Relaxed structures: Ge5Si

One point defect at a time was put into Ge5Si: Si vacancy (site 2 of 2); Ge vacancy (site 5 of 6); Ge interstitial. The perfect cell has 24 atoms. Its lattice was held, and the atoms relaxed.

A neutral Si vacancy (site 2 of 2) in Ge5Si (R3), 24-atom cell, relaxed in PBE (GPAW):
23
Lattice="6.969 0 0 -3.4845 6.0353 0 3.4845 -2.0118 13.2677" pbc="T T T"
Ge 2.236 0.01 0.359
Ge 5.842 1.931 0.359
Ge 2.376 4.094 0.359
Ge 2.34 0.013 2.894
Ge 5.788 2.02 2.894
Ge 2.326 4.003 2.894
Si 3.484 2.012 3.75
Si 0 4.024 3.675
Ge 6.969 0 3.785
Ge 0 4.024 6.131
Ge 3.484 2.012 6.244
Ge 6.969 0 6.301
Ge 2.348 -0.035 7.139
Ge 5.825 2.051 7.139
Ge 2.28 4.019 7.139
Ge 2.417 -0.237 9.674
Ge 5.965 2.211 9.674
Ge 2.071 4.061 9.674
Si 6.969 0 10.362
Ge 3.485 2.012 10.364
Ge 0 4.024 12.375
Ge 6.969 0 12.796
Ge 3.484 2.012 12.852

A neutral Ge vacancy (site 5 of 6) in Ge5Si (R3), 24-atom cell, relaxed in PBE (GPAW):
23
Lattice="6.969 0 0 -3.4845 6.0353 0 3.4845 -2.0118 13.2677" pbc="T T T"
Ge -1.11 2.109 0.338
Ge 2.213 4.019 0.338
Ge -1.103 5.942 0.338
Ge 2.374 -0.029 2.885
Ge 5.807 2.071 2.885
Ge 2.273 3.993 2.885
Ge 6.969 0 3.732
Si 3.485 2.012 3.686
Si 0 4.024 3.788
Ge 3.484 2.012 6.154
Ge 6.969 0 6.281
Ge 0 4.024 6.266
Ge 2.342 0.029 7.156
Ge 5.772 2.014 7.156
Ge 2.339 3.992 7.156
Ge 2.41 0.144 9.698
Ge 5.64 2.015 9.698
Ge 2.404 3.877 9.698
Si 6.969 0 10.384
Si 0 4.024 10.402
Ge 3.484 2.012 12.275
Ge 6.969 0 12.815
Ge 0 4.024 12.833

A neutral Ge interstitial in Ge5Si (R3), 24-atom cell, spin-polarized, relaxed in PBE (GPAW):
25
Lattice="6.969 0 0 -3.4845 6.0353 0 3.4845 -2.0118 13.2677" pbc="T T T"
Ge 2.344 0.021 0.422
Ge 5.807 1.996 0.418
Ge 2.325 4.015 0.415
Ge 2.373 0.004 2.918
Ge 5.768 2.04 2.912
Ge 2.313 3.991 2.911
Ge 6.979 0.014 3.687
Si 3.468 2.015 3.702
Si 0.005 4.005 3.662
Ge 3.413 2.01 6.149
Ge 0.027 3.961 6.106
Ge 7.001 0.062 6.179
Ge 2.365 -0.086 7.043
Ge 5.728 2.025 7.043
Ge 2.342 4.094 7.033
Ge 1.168 2.001 8.311
Ge 2.358 -0.137 9.59
Ge 5.747 2.028 9.605
Ge 2.343 4.155 9.587
Si 7.022 0.085 10.383
Ge 3.388 2.014 10.421
Si 0.057 3.941 10.424
Ge 6.987 0.02 12.821
Ge 3.468 2.01 12.91
Ge 0.022 4.003 12.864
